Relaxed structures: AuCd3

Films of AuCd3 with (111) faces were cut to different thicknesses. Each has the bulk's composition, and bare surfaces. The in-plane lattice was held at the bulk's, and all atoms relaxed.

The (111) surface of AuCd3 (Pm-3m), 4.9 Å film, relaxed in PBEsol (VASP):
8
Lattice="6.009 0 0 -3.0045 5.204 0 0 0 15.4551" pbc="T T F"
Cd 0 1.74 6.437
Cd -1.498 4.334 6.437
Cd 1.498 4.334 6.437
Au 3.005 1.735 6.6
Au 0 3.469 8.855
Cd 1.507 0.87 9.018
Cd 4.502 0.87 9.018
Cd 3.005 3.464 9.018

The (111) surface of AuCd3 (Pm-3m), 7.4 Å film, relaxed in PBEsol (VASP):
12
Lattice="6.009 0 0 -3.0045 5.204 0 0 0 17.9102" pbc="T T F"
Cd 0 1.751 6.323
Cd -1.488 4.328 6.323
Cd 1.488 4.328 6.323
Au 3.005 1.735 6.557
Cd 1.502 0.867 8.955
Cd 4.507 0.867 8.955
Au 0 3.469 8.955
Cd 3.005 3.469 8.955
Au 0 0 11.353
Cd -1.488 2.61 11.587
Cd 1.488 2.61 11.587
Cd 0 5.187 11.587

The (111) surface of AuCd3 (Pm-3m), 9.8 Å film, relaxed in PBEsol (VASP):
16
Lattice="6.009 0 0 -3.0045 5.204 0 0 0 20.3653" pbc="T T F"
Cd 0 1.765 6.332
Cd -1.476 4.321 6.332
Cd 1.476 4.321 6.332
Au 3.005 1.735 6.569
Cd 1.492 0.861 8.905
Cd 4.517 0.861 8.905
Cd 3.005 3.481 8.905
Au 0 3.469 9.049
Au 0 0 11.316
Cd -1.492 2.608 11.461
Cd 1.492 2.608 11.461
Cd 0 5.192 11.461
Au 3.005 1.735 13.796
Cd 0 1.704 14.033
Cd -1.529 4.352 14.033
Cd 1.529 4.352 14.033
